Relaxed structures: TiBiFe2O6

Biaxial strain was applied to TiBiFe2O6 in the (11-20) plane. Positive strain is tensile. Indices refer to the conventional cell of the ordered crystal (R3). The atoms and the rest of the lattice relaxed, so that the only stress is the imposed one.

TiBiFe2O6 (R3), -1% biaxial strain in the (11-20) plane, spin-polarized, relaxed in PBEsol (VASP):
10
Lattice="-4.0284 2.7636 2.6774 -0.4438 5.5129 0.0157 -4.0183 2.7491 -2.6473" pbc="T T T"
O -5.27 6.857 -1.695
O -5.21 3.83 -1.195
O -2.284 6.092 -0.963
Ti -0.106 0.128 -0.007
Fe -1.884 2.454 0.005
Bi -4.224 5.466 0.027
Fe -6.061 7.88 0.039
O -6.449 5.961 0.886
O -4.118 7.775 0.907
O -3.908 4.868 2.207

TiBiFe2O6 (R3), -2% biaxial strain in the (11-20) plane, spin-polarized, relaxed in PBEsol (VASP):
10
Lattice="-3.9922 2.7416 2.7178 -0.4392 5.457 0.0285 -3.9731 2.7153 -2.6625" pbc="T T T"
O -5.211 6.778 -1.671
O -5.159 3.787 -1.207
O -2.267 6.027 -0.961
Ti -0.106 0.12 -0.013
Fe -1.865 2.44 0.009
Bi -4.179 5.389 0.052
Fe -5.995 7.806 0.072
O -6.378 5.9 0.918
O -4.076 7.713 0.938
O -3.877 4.833 2.253

TiBiFe2O6 (R3), -3% biaxial strain in the (11-20) plane, spin-polarized, relaxed in PBEsol (VASP):
10
Lattice="-3.9554 2.7182 2.7558 -0.4346 5.4012 0.0385 -3.9283 2.6826 -2.6794" pbc="T T T"
O -5.151 6.699 -1.651
O -5.109 3.744 -1.222
O -2.249 5.962 -0.962
Ti -0.107 0.11 -0.016
Fe -1.846 2.427 0.011
Bi -4.131 5.311 0.073
Fe -5.929 7.733 0.099
O -6.308 5.84 0.946
O -4.036 7.649 0.962
O -3.845 4.798 2.295

TiBiFe2O6 (R3), -3% biaxial strain in the (11-20) plane, other dimensions held, spin-polarized, relaxed in PBEsol (VASP):
10
Lattice="-3.9422 2.7008 2.6348 -0.4349 5.4016 0 -3.9422 2.7008 -2.6348" pbc="T T T"
O -5.173 6.715 -1.676
O -5.155 3.755 -1.222
O -2.238 6.001 -1.001
Ti -0.104 0.124 -0.007
Fe -1.853 2.425 -0.008
Bi -4.106 5.305 0.013
Fe -5.916 7.701 0.003
O -4.042 7.615 0.845
O -6.306 5.851 0.86
O -3.824 4.786 2.194
